Relaxed structures from a DFT study of interstitial Ti in MoS2 (R3m)

They can include metastable forms and reference structures, such as a clean host or a free molecule. Learned potentials proposed many of the starting structures, and made any amorphous part.

A periodic cell (Mo16S32Ti, charge +4), relaxed in r2SCAN+rVV10:
49
Lattice="6.3508 -3.6667 -6.1949 0 7.3333 -6.1949 6.3508 3.6667 6.1949" pbc="T T T"
Mo 6.347 3.661 -12.321
Ti 7.94 4.586 -9.428
S 6.312 3.642 -7.807
S 6.368 -1.843 -7.683
S 1.588 6.431 -7.682
Mo 7.941 4.585 -6.262
Mo 6.362 1.811 -6.223
Mo 1.59 4.552 -6.17
Mo 4.752 4.599 -6.223
Mo 7.941 -0.914 -6.123
Mo 3.184 7.327 -6.128
S 6.367 3.677 -4.7
S 9.513 3.676 -4.699
S 7.94 6.402 -4.703
S 6.266 -1.786 -4.565
S 4.757 0.948 -4.645
S 7.94 0.969 -4.627
S 3.206 3.642 -4.644
S 1.59 6.313 -4.562
S 4.815 6.391 -4.632
S 11.066 6.391 -4.63
S 4.704 -0.886 -1.557
S 7.941 -0.868 -1.619
S 6.333 1.858 -1.57
S 9.547 1.857 -1.569
S 1.589 4.516 -1.552
S 4.774 4.56 -1.566
S 7.94 4.587 -1.574
S 11.106 4.56 -1.566
S 3.217 7.309 -1.61
S 6.379 7.338 -1.565
S 9.5 7.338 -1.566
S 3.16 1.824 -1.489
Mo 6.333 0.001 -0.035
Mo 9.549 0.001 -0.034
Mo 7.941 2.749 -0.016
Mo 4.791 2.762 0.019
Mo 11.09 2.762 0.02
Mo 3.169 5.478 -0.027
Mo 6.352 5.499 -0.01
Mo 9.53 5.498 -0.011
Mo 4.779 8.266 -0.026
S 6.388 1.819 1.545
S 9.492 1.82 1.546
S 7.94 4.579 1.544
S 3.264 1.879 1.627
S 4.772 4.614 1.55
S 6.326 7.308 1.551
S 4.825 2.781 4.639

A periodic cell (Mo16S32Ti, charge +2, atomic moments summing to 1.7 μB), relaxed in r2SCAN+rVV10:
49
Lattice="6.3508 -3.6667 -6.1949 0 7.3333 -6.1949 6.3508 3.6667 6.1949" pbc="T T T"
Ti 7.942 4.564 -9.264
S 4.761 6.396 -7.763
S 6.327 3.629 -7.716
S 7.94 6.426 -7.718
Mo 6.355 1.789 -6.188
Mo 4.747 4.573 -6.189
Mo 7.941 4.562 -6.157
Mo 3.192 7.303 -6.223
Mo 6.333 7.322 -6.193
Mo 9.548 7.322 -6.192
S 6.324 -1.839 -4.669
S 1.59 6.363 -4.67
S 4.753 0.897 -4.634
S 7.94 0.89 -4.63
S 3.177 3.634 -4.634
S 6.34 3.639 -4.634
S 9.54 3.639 -4.633
S 4.762 6.399 -4.634
S 7.94 6.412 -4.636
S 11.119 6.399 -4.633
S 3.187 1.821 -1.565
S 6.352 1.822 -1.561
S 9.528 1.822 -1.561
S 1.589 4.559 -1.563
S 4.771 4.561 -1.557
S 7.94 4.565 -1.555
S 11.109 4.561 -1.557
S 6.358 7.308 -1.557
S 9.521 7.308 -1.558
S 7.939 10.048 -1.562
S 4.767 10.063 -1.566
S 3.203 7.296 -1.52
Mo 1.59 2.743 -0.024
Mo 4.789 2.741 -0.007
Mo 7.941 2.727 -0.001
Mo 11.093 2.741 -0.006
Mo 3.176 5.456 0.008
Mo 6.353 5.478 0.003
Mo 9.529 5.478 0.003
Mo 4.784 8.239 0.008
Mo 7.941 8.201 -0.003
Mo 6.339 10.97 -0.028
S 3.207 1.827 1.525
S 6.362 1.819 1.557
S 9.519 1.819 1.558
S 4.777 4.564 1.561
S 7.941 4.559 1.557
S 6.354 7.3 1.561
S 6.342 5.487 4.631

A periodic cell (Mo16S32Ti), relaxed in r2SCAN+rVV10:
49
Lattice="6.3508 -3.6667 -6.1949 0 7.3333 -6.1949 6.3508 3.6667 6.1949" pbc="T T T"
Ti 7.948 4.582 -9.266
S 6.354 3.658 -7.76
S 4.77 0.914 -7.749
Mo 7.94 -0.876 -6.209
Mo 3.175 1.834 -6.196
Mo 6.375 1.818 -6.188
Mo 9.506 1.818 -6.188
Mo 4.75 4.588 -6.198
Mo 7.941 4.576 -6.162
Mo 3.227 7.307 -6.23
Mo 12.654 7.308 -6.229
S 6.331 -1.838 -4.65
S 1.589 6.416 -4.663
S 7.938 6.436 -4.655
S 4.754 0.922 -4.635
S 7.94 0.916 -4.602
S 3.177 3.656 -4.636
S 6.341 3.664 -4.639
S 9.539 3.663 -4.637
S 4.769 6.415 -4.622
S 11.11 6.415 -4.62
S 4.775 -0.932 -1.591
S 3.181 1.84 -1.561
S 6.346 1.845 -1.57
S 9.536 1.843 -1.57
S 1.589 4.586 -1.577
S 4.759 4.581 -1.554
S 7.941 4.583 -1.563
S 3.176 7.325 -1.566
S 6.359 7.329 -1.567
S 9.519 7.327 -1.568
S 7.939 10.072 -1.561
S 7.94 -0.911 -1.549
Mo 6.323 0.013 -0.012
Mo 9.555 0.011 -0.009
Mo 7.941 2.744 -0.01
Mo 4.782 2.76 0.001
Mo 11.1 2.759 0.002
Mo 6.355 5.501 -0.002
Mo 7.941 8.228 0.002
Mo 4.777 8.254 -0.001
S 3.2 1.829 1.544
S 6.363 1.847 1.558
S 9.519 1.847 1.559
S 4.776 4.59 1.559
S 7.941 4.576 1.552
S 6.353 7.323 1.559
S 4.754 2.736 4.608
S 6.349 5.505 4.634

A periodic cell (Mo16S32Ti, atomic moments summing to 1.7 μB), relaxed in r2SCAN+rVV10:
49
Lattice="6.3508 -3.6667 -6.1949 0 7.3333 -6.1949 6.3508 3.6667 6.1949" pbc="T T T"
Ti 7.94 4.561 -9.228
S 6.305 3.638 -7.737
Mo 6.361 1.805 -6.187
Mo 4.736 4.613 -6.194
Mo 7.947 4.569 -6.197
Mo 9.582 7.332 -6.193
S 6.331 -1.824 -4.661
S 6.347 3.674 -4.65
S 1.591 6.405 -4.689
S 7.939 6.418 -4.66
S 4.752 0.92 -4.631
S 7.941 0.911 -4.621
S 3.175 3.66 -4.633
S 9.535 3.671 -4.646
S 4.755 6.419 -4.612
S 11.125 6.418 -4.611
S 4.763 -0.921 -1.599
S 3.186 1.845 -1.57
S 6.351 1.841 -1.564
S 9.528 1.838 -1.562
S 12.692 1.845 -1.568
S 1.589 4.582 -1.566
S 4.772 4.579 -1.558
S 7.941 4.58 -1.558
S 11.108 4.579 -1.558
S 6.358 7.328 -1.564
S 9.52 7.325 -1.569
S 7.938 -0.862 -1.545
S 3.224 7.302 -1.546
Mo 3.225 -0.013 -0.037
Mo 6.297 0.003 0
Mo 12.658 -0.01 -0.035
Mo 7.94 2.749 -0.003
Mo 1.589 2.769 -0.023
Mo 4.791 2.757 -0.003
Mo 11.094 2.757 -0.001
Mo 3.171 5.475 0.007
Mo 6.361 5.497 0
Mo 9.524 5.499 0.001
Mo 7.945 8.218 -0.009
Mo 4.784 8.278 0.002
S 3.2 1.841 1.533
S 6.363 1.839 1.561
S 9.518 1.837 1.561
S 4.779 4.587 1.562
S 7.942 4.578 1.56
S 6.354 7.328 1.557
S 4.764 2.747 4.599
S 7.939 2.745 4.63

A periodic cell (Mo16S32Ti, charge -2), relaxed in r2SCAN+rVV10:
49
Lattice="6.3508 -3.6667 -6.1949 0 7.3333 -6.1949 6.3508 3.6667 6.1949" pbc="T T T"
Ti 7.932 4.505 -9.181
S 6.347 -1.819 -7.734
S 4.77 0.917 -7.688
S 6.336 3.627 -7.732
S 3.174 3.656 -7.729
S 1.588 6.412 -7.73
Mo 4.749 -0.924 -6.151
Mo 7.94 -0.856 -6.2
Mo 1.59 4.547 -6.169
Mo 4.739 4.621 -6.156
Mo 7.938 4.577 -6.161
Mo 11.14 4.62 -6.157
Mo 3.23 7.32 -6.2
Mo 6.299 7.33 -6.163
Mo 9.582 7.331 -6.164
Mo 12.652 7.323 -6.199
Mo 6.413 1.804 -6.139
Mo 9.467 1.806 -6.139
S 1.591 6.411 -4.652
S 6.371 -1.813 -4.607
S 4.752 0.924 -4.602
S 3.173 3.661 -4.6
S 6.346 3.683 -4.611
S 9.531 3.685 -4.611
S 4.753 6.425 -4.569
S 7.94 6.423 -4.618
S 11.126 6.425 -4.57
S 7.941 0.899 -4.536
S 4.764 -0.923 -1.571
S 7.94 -0.858 -1.552
S 1.589 4.596 -1.571
S 3.182 1.848 -1.54
S 6.349 1.838 -1.528
S 9.53 1.839 -1.527
S 4.757 4.585 -1.493
S 7.94 4.566 -1.536
S 3.189 7.298 -1.536
S 6.354 7.322 -1.533
Mo 4.783 2.744 0.042
Mo 7.94 2.744 0.037
Mo 6.387 5.491 0.039
Mo 9.494 5.493 0.04
S 6.36 1.831 1.602
S 9.52 1.831 1.603
S 3.16 1.851 1.583
S 4.776 4.591 1.593
S 7.94 4.566 1.617
S 6.355 7.328 1.593
S 4.766 2.746 4.626

A periodic cell (Mo16S32Ti, charge -2, atomic moments summing to 1.7 μB), relaxed in r2SCAN+rVV10:
49
Lattice="6.3508 -3.6667 -6.1949 0 7.3333 -6.1949 6.3508 3.6667 6.1949" pbc="T T T"
Ti 7.939 4.544 -9.182
S 6.271 3.627 -7.782
S 4.763 0.923 -7.742
Mo 6.403 1.811 -6.19
Mo 9.478 1.814 -6.19
Mo 4.729 4.622 -6.184
Mo 7.937 4.553 -6.206
Mo 6.269 7.321 -6.195
Mo 9.614 7.323 -6.194
S 6.345 -1.809 -4.654
S 1.589 6.424 -4.678
S 7.941 6.414 -4.676
S 4.759 0.93 -4.643
S 7.941 0.907 -4.601
S 3.171 3.657 -4.627
S 6.347 3.676 -4.648
S 9.532 3.679 -4.649
S 4.758 6.42 -4.588
S 11.124 6.42 -4.587
S 4.757 -0.933 -1.61
S 7.941 -0.869 -1.559
S 3.185 1.841 -1.57
S 6.356 1.834 -1.569
S 9.527 1.836 -1.566
S 1.589 4.583 -1.602
S 7.94 4.574 -1.575
S 3.252 7.302 -1.579
S 6.363 7.327 -1.562
S 9.515 7.329 -1.56
S 1.588 -0.913 -1.549
S 4.765 4.591 -1.548
Mo 3.25 -0.016 -0.026
Mo 12.633 -0.016 -0.025
Mo 1.589 2.789 -0.034
Mo 4.792 2.752 -0.007
Mo 7.941 2.751 -0.012
Mo 11.095 2.753 -0.004
Mo 6.384 5.497 0
Mo 9.498 5.498 0
Mo 7.939 8.219 0.003
Mo 4.804 8.288 0.013
S 3.188 1.859 1.537
S 6.363 1.837 1.558
S 9.519 1.838 1.558
S 4.771 4.595 1.551
S 7.941 4.567 1.571
S 6.359 7.322 1.57
S 4.772 2.734 4.587
S 6.344 5.507 4.625

A periodic cell (Mo16S32Ti, charge -1, atomic moments summing to 0.8 μB), relaxed in r2SCAN+rVV10:
49
Lattice="6.3508 -3.6667 -6.1949 0 7.3333 -6.1949 6.3508 3.6667 6.1949" pbc="T T T"
Ti 7.941 4.555 -9.222
S 4.765 0.92 -7.736
S 6.306 3.634 -7.748
Mo 7.94 -0.884 -6.214
Mo 6.406 1.802 -6.184
Mo 9.476 1.803 -6.184
Mo 4.733 4.615 -6.197
Mo 7.943 4.566 -6.201
S 6.334 -1.824 -4.654
S 6.347 3.676 -4.65
S 1.59 6.407 -4.676
S 7.94 6.416 -4.66
S 4.756 0.929 -4.641
S 7.94 0.903 -4.585
S 3.172 3.66 -4.635
S 9.533 3.675 -4.648
S 4.76 6.418 -4.613
S 11.121 6.418 -4.612
S 4.763 -0.919 -1.597
S 7.94 -0.858 -1.562
S 3.182 1.844 -1.567
S 6.352 1.842 -1.566
S 9.529 1.842 -1.564
S 1.589 4.574 -1.595
S 7.941 4.571 -1.576
S 3.221 7.301 -1.554
S 6.362 7.324 -1.569
S 9.517 7.323 -1.571
S 4.764 4.587 -1.541
Mo 3.226 -0.015 -0.034
Mo 6.301 0.003 -0.003
Mo 9.58 0.001 -0.002
Mo 12.656 -0.015 -0.034
Mo 4.788 2.754 0
Mo 7.94 2.752 -0.003
Mo 11.097 2.754 0.001
Mo 6.386 5.496 0
Mo 9.497 5.497 0
Mo 7.943 8.219 -0.01
Mo 4.792 8.28 -0.001
S 3.196 1.844 1.538
S 6.364 1.84 1.562
S 9.518 1.84 1.561
S 4.775 4.596 1.553
S 7.941 4.572 1.577
S 6.357 7.328 1.558
S 4.765 2.747 4.599
S 7.94 2.748 4.625
S 6.346 5.51 4.627

A periodic cell (Mo16S32Ti, charge -1, atomic moments summing to 2.5 μB), relaxed in r2SCAN+rVV10:
49
Lattice="6.3508 -3.6667 -6.1949 0 7.3333 -6.1949 6.3508 3.6667 6.1949" pbc="T T T"
Ti 7.95 4.556 -9.178
S 6.311 3.664 -7.717
Mo 3.174 1.833 -6.192
Mo 6.362 1.795 -6.191
Mo 1.623 4.555 -6.196
Mo 4.699 4.612 -6.184
Mo 7.997 4.58 -6.196
Mo 11.106 4.607 -6.19
Mo 9.569 7.33 -6.196
S 6.336 -1.822 -4.68
S 6.359 3.682 -4.672
S 1.576 6.42 -4.668
S 7.934 6.419 -4.657
S 4.754 0.917 -4.633
S 7.939 0.908 -4.628
S 3.174 3.65 -4.605
S 9.533 3.661 -4.626
S 4.75 6.426 -4.609
S 11.121 6.426 -4.619
S 4.752 -0.918 -1.583
S 7.923 -0.852 -1.564
S 3.188 1.838 -1.579
S 6.348 1.844 -1.558
S 9.52 1.833 -1.576
S 12.69 1.845 -1.572
S 1.591 4.588 -1.576
S 4.775 4.578 -1.554
S 7.947 4.578 -1.559
S 11.104 4.587 -1.564
S 3.279 7.257 -1.628
S 9.519 7.317 -1.581
S 6.365 7.334 -1.543
Mo 3.209 -0.01 -0.025
Mo 6.295 0.011 0.007
Mo 7.947 2.746 -0.004
Mo 1.599 2.772 -0.035
Mo 4.781 2.755 0.002
Mo 11.081 2.76 -0.013
Mo 3.169 5.476 0.009
Mo 6.367 5.49 0.001
S 3.181 1.848 1.546
S 6.354 7.332 1.547
S 6.36 1.84 1.564
S 9.523 1.835 1.563
S 4.776 4.589 1.563
S 7.946 4.574 1.563
S 4.756 2.742 4.6
S 7.942 2.74 4.63
Mo 6.313 3.652 6.152

A periodic cell (Mo16S32Ti, charge +1, atomic moments summing to 0.9 μB), relaxed in r2SCAN+rVV10:
49
Lattice="6.3508 -3.6667 -6.1949 0 7.3333 -6.1949 6.3508 3.6667 6.1949" pbc="T T T"
Ti 7.94 4.573 -9.261
S 4.768 6.388 -7.784
S 6.329 3.633 -7.726
S 7.937 6.419 -7.709
Mo 6.346 1.79 -6.186
Mo 4.747 4.579 -6.19
Mo 7.946 4.554 -6.152
Mo 3.223 7.297 -6.229
Mo 6.312 7.321 -6.193
Mo 9.567 7.317 -6.19
S 6.317 -1.845 -4.66
S 1.593 6.38 -4.68
S 4.751 0.897 -4.628
S 7.941 0.89 -4.63
S 3.177 3.636 -4.633
S 6.339 3.643 -4.633
S 9.544 3.64 -4.63
S 4.761 6.398 -4.614
S 7.938 6.413 -4.642
S 11.12 6.397 -4.612
S 3.188 1.824 -1.566
S 6.351 1.82 -1.564
S 9.527 1.818 -1.563
S 1.588 4.56 -1.554
S 4.771 4.56 -1.565
S 7.941 4.564 -1.553
S 11.109 4.56 -1.564
S 6.356 7.311 -1.56
S 9.522 7.309 -1.561
S 4.76 10.056 -1.585
S 7.938 10.055 -1.557
S 3.203 7.295 -1.533
Mo 1.588 2.74 -0.019
Mo 4.792 2.74 -0.006
Mo 7.94 2.723 -0.003
Mo 11.092 2.74 -0.005
Mo 3.187 5.459 0.008
Mo 6.348 5.477 0.002
Mo 9.536 5.478 0.002
Mo 4.779 8.243 0.006
Mo 7.942 8.203 -0.003
Mo 6.311 10.968 -0.031
S 3.212 1.818 1.534
S 6.362 1.823 1.563
S 9.519 1.822 1.563
S 4.78 4.564 1.565
S 7.941 4.558 1.553
S 6.353 7.304 1.56
S 6.34 5.489 4.63

A periodic cell (Mo16S32Ti, charge +1, atomic moments summing to 2.5 μB), relaxed in r2SCAN+rVV10:
49
Lattice="6.3508 -3.6667 -6.1949 0 7.3333 -6.1949 6.3508 3.6667 6.1949" pbc="T T T"
Ti 7.94 4.532 -9.224
S 4.759 6.401 -7.763
S 6.306 3.617 -7.724
Mo 6.365 1.785 -6.184
Mo 4.736 4.584 -6.187
Mo 7.942 4.555 -6.193
Mo 3.188 7.305 -6.224
Mo 6.327 7.319 -6.19
Mo 9.554 7.318 -6.19
S 6.336 -1.84 -4.666
S 1.59 6.368 -4.673
S 4.753 0.898 -4.633
S 7.94 0.889 -4.618
S 3.173 3.637 -4.63
S 6.347 3.651 -4.645
S 9.534 3.651 -4.643
S 4.756 6.403 -4.632
S 7.94 6.393 -4.644
S 11.125 6.403 -4.631
S 7.94 -0.878 -1.556
S 3.185 1.823 -1.566
S 6.353 1.822 -1.557
S 9.527 1.822 -1.556
S 1.589 4.562 -1.569
S 7.94 4.56 -1.555
S 6.362 7.304 -1.56
S 9.518 7.304 -1.561
S 7.94 10.049 -1.572
S 4.77 10.068 -1.567
S 4.773 4.56 -1.547
S 11.107 4.56 -1.547
S 3.223 7.284 -1.53
Mo 1.59 2.748 -0.025
Mo 4.788 2.737 -0.001
Mo 7.941 2.73 0.003
Mo 11.095 2.737 0
Mo 3.166 5.453 0.011
Mo 6.364 5.478 0.006
Mo 9.519 5.479 0.006
Mo 7.942 8.197 -0.005
Mo 4.793 8.25 0.008
Mo 6.344 10.973 -0.029
S 3.195 1.827 1.528
S 6.362 1.816 1.561
S 9.519 1.816 1.561
S 4.777 4.565 1.561
S 7.941 4.559 1.569
S 6.357 7.304 1.564
S 6.343 5.489 4.63

A periodic cell (Mo16S32Ti, charge +3, atomic moments summing to 0.9 μB), relaxed in r2SCAN+rVV10:
49
Lattice="6.3508 -3.6667 -6.1949 0 7.3333 -6.1949 6.3508 3.6667 6.1949" pbc="T T T"
Ti 7.961 4.633 -9.311
S 6.32 3.642 -7.761
S 6.353 -1.831 -7.729
S 1.589 6.411 -7.736
Mo 7.94 -0.921 -6.166
Mo 3.18 1.834 -6.199
Mo 6.355 1.808 -6.206
Mo 4.751 4.597 -6.209
Mo 7.94 4.583 -6.208
Mo 3.186 7.322 -6.191
S 6.35 3.666 -4.667
S 9.529 3.666 -4.665
S 7.939 6.418 -4.666
S 6.287 -1.835 -4.629
S 4.756 0.93 -4.64
S 7.938 0.935 -4.63
S 3.189 3.655 -4.642
S 1.578 6.371 -4.628
S 4.78 6.403 -4.636
S 11.1 6.405 -4.636
S 4.736 -0.903 -1.569
S 7.939 -0.867 -1.557
S 6.344 1.851 -1.567
S 9.537 1.85 -1.565
S 1.589 4.538 -1.553
S 4.774 4.572 -1.564
S 7.941 4.588 -1.564
S 11.105 4.571 -1.564
S 3.21 7.306 -1.559
S 6.368 7.333 -1.562
S 9.511 7.332 -1.563
S 3.174 1.835 -1.531
Mo 6.328 0.006 -0.014
Mo 9.552 0.004 -0.013
Mo 7.941 2.749 -0.009
Mo 4.793 2.764 0.001
Mo 11.092 2.762 0.002
Mo 3.175 5.472 -0.009
Mo 6.352 5.5 -0.004
Mo 7.942 8.225 0.004
Mo 4.779 8.265 -0.012
Mo 6.338 10.986 -0.005
S 3.247 1.847 1.565
S 6.375 1.832 1.551
S 9.508 1.832 1.551
S 4.777 4.598 1.555
S 7.941 4.582 1.551
S 6.343 7.321 1.553
S 4.785 2.76 4.622

A periodic cell (Mo32S64Ti, charge -1, atomic moments summing to 2.5 μB), relaxed in r2SCAN+rVV10:
97
Lattice="-12.7017 0 0 -6.3508 -11 0 -6.3508 -3.6667 12.3898" pbc="T T T"
Mo -15.894 -10.991 0.011
Mo -12.744 -10.989 0.034
Mo -9.514 -11 0.012
Mo -6.359 -10.997 0.006
Mo -11.124 -8.251 0.011
Mo -14.295 -8.248 0.017
Mo -7.948 -8.247 0.011
Mo -4.772 -8.248 0.007
Mo -15.871 -5.521 0.018
Mo -12.711 -5.497 0.012
Mo -9.532 -5.496 0.012
Mo -6.356 -5.518 0.019
Mo -11.119 -2.753 0.017
Mo -4.743 -2.769 0.006
Mo -14.27 -2.746 0.018
Mo -7.983 -2.728 0.037
S -15.892 -9.162 1.568
S -12.71 -9.16 1.578
S -9.534 -9.169 1.567
S -6.36 -9.166 1.563
S -14.286 -6.421 1.578
S -11.12 -6.419 1.565
S -7.949 -6.419 1.573
S -4.768 -6.424 1.575
S -12.701 -3.671 1.576
S -9.545 -3.672 1.584
S -6.35 -3.654 1.556
S -3.176 -3.671 1.564
S -11.128 -0.912 1.566
S -7.968 -0.904 1.585
S -4.775 -0.931 1.552
S -1.586 -0.913 1.571
S -19.059 -10.991 4.629
S -15.883 -10.996 4.629
S -12.709 -11.004 4.618
S -9.528 -11.006 4.615
S -14.321 -8.253 4.589
S -11.114 -8.258 4.613
S -17.475 -8.245 4.628
S -7.94 -8.248 4.612
S -15.887 -5.491 4.619
S -12.705 -5.498 4.608
S -9.519 -5.493 4.612
S -6.346 -5.494 4.614
S -14.298 -2.745 4.617
S -11.125 -2.725 4.594
S -7.936 -2.743 4.619
S -4.768 -2.748 4.626
Mo -12.758 -7.366 6.138
Mo -11.111 -4.53 6.141
Mo -17.471 -10.076 6.183
Mo -14.296 -10.061 6.175
Mo -11.113 -10.107 6.171
Mo -7.951 -10.075 6.176
Mo -15.882 -7.332 6.175
Mo -9.511 -7.337 6.16
Mo -6.364 -7.328 6.177
Mo -14.3 -4.573 6.169
Mo -7.919 -4.573 6.172
Mo -4.77 -4.58 6.18
Mo -12.707 -1.828 6.175
Mo -9.544 -1.839 6.174
Mo -6.357 -1.828 6.179
Mo -3.18 -1.831 6.18
S -19.062 -10.996 7.733
S -15.878 -10.999 7.73
S -12.709 -11.003 7.732
S -9.531 -11.006 7.739
S -11.133 -8.262 7.704
S -17.472 -8.242 7.735
S -7.945 -8.25 7.742
S -15.884 -5.492 7.731
S -12.704 -5.498 7.691
S -9.528 -5.48 7.711
S -6.349 -5.493 7.739
S -14.297 -2.745 7.732
S -11.128 -2.74 7.744
S -7.938 -2.741 7.731
S -4.769 -2.748 7.737
S -14.309 -8.246 7.751
Ti -11.105 -6.44 9.399
S -22.236 -12.828 10.844
S -15.88 -12.828 10.845
S -12.711 -12.83 10.84
S -20.636 -10.095 10.842
S -17.472 -10.081 10.848
S -14.3 -10.087 10.844
S -11.116 -10.085 10.848
S -12.762 -7.352 10.842
S -9.433 -7.391 10.783
S -19.04 -7.335 10.842
S -15.891 -7.332 10.847
S -17.474 -4.584 10.844
S -7.936 -4.587 10.843
S -11.132 -4.534 10.834
S -19.065 -12.833 10.853
S -14.312 -4.578 10.856

A periodic cell (Mo32S64Ti, charge +1, atomic moments summing to 2.4 μB), relaxed in r2SCAN+rVV10:
97
Lattice="-12.7017 0 0 -6.3508 -11 0 -6.3508 -3.6667 12.3898" pbc="T T T"
Mo -19.05 -10.998 0.006
Mo -15.879 -10.999 0.007
Mo -12.727 -10.997 0.021
Mo -9.499 -10.993 0.021
Mo -17.465 -8.253 0.007
Mo -14.291 -8.251 0.012
Mo -11.113 -8.25 0.009
Mo -7.94 -8.251 0.012
Mo -15.882 -5.525 0.025
Mo -12.703 -5.498 0.01
Mo -9.526 -5.5 0.011
Mo -6.349 -5.529 0.027
Mo -14.268 -2.731 0.023
Mo -11.116 -2.75 0.013
Mo -7.961 -2.733 0.025
S -15.881 -9.169 1.563
S -12.702 -9.163 1.569
S -9.525 -9.163 1.571
S -6.348 -9.169 1.563
S -14.283 -6.422 1.571
S -11.115 -6.418 1.562
S -7.946 -6.425 1.574
S -4.762 -6.433 1.58
S -12.696 -3.669 1.572
S -9.535 -3.669 1.573
S -6.347 -3.665 1.563
S -3.183 -3.662 1.561
S -11.114 -0.913 1.563
S -7.951 -0.909 1.58
S -4.762 -0.926 1.558
S -1.573 -0.909 1.578
S -19.049 -10.997 4.622
S -15.878 -10.997 4.621
S -12.702 -11.008 4.613
S -9.525 -11.007 4.615
S -17.464 -8.251 4.622
S -14.299 -8.255 4.605
S -11.112 -8.263 4.601
S -7.928 -8.254 4.605
S -15.884 -5.496 4.614
S -12.712 -5.492 4.6
S -9.515 -5.492 4.601
S -6.343 -5.495 4.615
S -4.762 -2.75 4.621
S -14.295 -2.745 4.614
S -11.113 -2.736 4.606
S -7.931 -2.746 4.614
Mo -12.719 -7.341 6.138
Mo -9.509 -7.341 6.14
Mo -11.114 -4.563 6.14
Mo -17.464 -10.081 6.179
Mo -14.289 -10.083 6.17
Mo -11.115 -10.106 6.167
Mo -7.939 -10.081 6.171
Mo -15.877 -7.332 6.17
Mo -6.351 -7.332 6.171
Mo -14.307 -4.574 6.167
Mo -7.922 -4.572 6.168
Mo -4.763 -4.582 6.176
Mo -12.703 -1.832 6.171
Mo -9.525 -1.831 6.171
Mo -6.349 -1.832 6.175
Mo -3.176 -1.833 6.176
S -19.055 -11.001 7.731
S -15.873 -11 7.731
S -12.702 -11.008 7.729
S -9.526 -11.007 7.728
S -11.114 -8.268 7.688
S -7.936 -8.25 7.725
S -17.464 -8.244 7.731
S -14.29 -8.25 7.724
S -15.885 -5.497 7.729
S -12.717 -5.489 7.689
S -9.511 -5.49 7.694
S -6.343 -5.496 7.728
S -14.295 -2.745 7.727
S -11.114 -2.747 7.725
S -7.931 -2.744 7.727
S -4.763 -2.75 7.734
Ti -11.129 -6.431 9.362
S -22.229 -12.834 10.843
S -15.87 -12.827 10.847
S -12.7 -12.833 10.841
S -20.638 -10.091 10.849
S -17.465 -10.082 10.846
S -14.293 -10.093 10.847
S -19.043 -7.332 10.846
S -15.887 -7.332 10.848
S -17.464 -4.583 10.842
S -14.296 -4.582 10.847
S -7.929 -4.58 10.847
S -19.058 -12.83 10.85
S -11.114 -10.091 10.851
S -12.759 -7.368 10.863
S -9.472 -7.364 10.855
S -11.113 -4.527 10.856
Mo -11.119 -6.42 12.386

A periodic cell (Mo32S64Ti, charge +2, atomic moments summing to 1.7 μB), relaxed in r2SCAN+rVV10:
97
Lattice="-12.7017 0 0 -6.3508 -11 0 -6.3508 -3.6667 12.3898" pbc="T T T"
Mo -19.051 -10.999 0.005
Mo -15.88 -11 0.005
Mo -12.72 -10.993 0.02
Mo -9.509 -10.992 0.021
Mo -17.466 -8.253 0.005
Mo -14.291 -8.252 0.01
Mo -11.115 -8.253 0.011
Mo -7.938 -8.251 0.01
Mo -15.88 -5.52 0.021
Mo -12.704 -5.5 0.011
Mo -9.525 -5.5 0.011
Mo -6.349 -5.519 0.019
Mo -4.763 -2.75 0.048
Mo -14.274 -2.739 0.021
Mo -11.114 -2.749 0.009
Mo -7.954 -2.739 0.019
S -15.881 -9.17 1.561
S -12.707 -9.16 1.569
S -9.523 -9.16 1.57
S -6.349 -9.169 1.562
S -14.286 -6.425 1.57
S -11.115 -6.417 1.563
S -7.943 -6.424 1.569
S -4.764 -6.431 1.576
S -12.694 -3.668 1.57
S -9.534 -3.667 1.569
S -6.362 -3.674 1.575
S -3.164 -3.674 1.576
S -11.115 -0.914 1.561
S -7.951 -0.911 1.575
S -4.764 -0.904 1.576
S -1.576 -0.91 1.577
S -19.051 -11 4.625
S -15.879 -10.999 4.625
S -12.704 -11.007 4.619
S -9.525 -11.007 4.619
S -17.465 -8.253 4.625
S -14.299 -8.255 4.612
S -11.114 -8.264 4.613
S -7.93 -8.256 4.612
S -15.884 -5.498 4.619
S -12.714 -5.494 4.613
S -9.514 -5.493 4.612
S -6.343 -5.498 4.618
S -4.763 -2.75 4.623
S -14.295 -2.745 4.619
S -11.114 -2.74 4.612
S -7.934 -2.744 4.618
Mo -17.465 -10.084 6.182
Mo -14.29 -10.085 6.176
Mo -11.114 -10.107 6.172
Mo -7.939 -10.085 6.176
Mo -15.878 -7.333 6.176
Mo -12.718 -7.343 6.152
Mo -9.51 -7.343 6.151
Mo -6.35 -7.333 6.175
Mo -14.31 -4.572 6.172
Mo -11.114 -4.565 6.151
Mo -7.917 -4.571 6.17
Mo -4.763 -4.583 6.178
Mo -12.703 -1.834 6.176
Mo -9.526 -1.834 6.176
Mo -6.351 -1.833 6.178
Mo -3.176 -1.834 6.179
S -19.056 -11.002 7.735
S -15.875 -11.002 7.735
S -12.704 -11.009 7.731
S -9.524 -11.009 7.732
S -14.293 -8.252 7.728
S -11.114 -8.278 7.702
S -7.936 -8.252 7.728
S -17.465 -8.247 7.735
S -15.887 -5.498 7.731
S -12.726 -5.487 7.703
S -9.499 -5.485 7.7
S -6.341 -5.498 7.731
S -4.764 -2.75 7.736
S -14.297 -2.744 7.732
S -11.114 -2.747 7.728
S -7.932 -2.744 7.731
Ti -11.105 -6.411 9.324
S -22.229 -12.834 10.84
S -19.059 -12.83 10.847
S -15.873 -12.83 10.848
S -12.702 -12.834 10.84
S -20.64 -10.09 10.847
S -17.466 -10.084 10.847
S -14.29 -10.09 10.847
S -11.114 -10.091 10.847
S -19.047 -7.332 10.848
S -15.883 -7.332 10.847
S -17.466 -4.584 10.839
S -14.296 -4.58 10.847
S -7.933 -4.58 10.848
S -12.726 -7.348 10.879
S -9.499 -7.349 10.882
S -11.114 -4.552 10.882
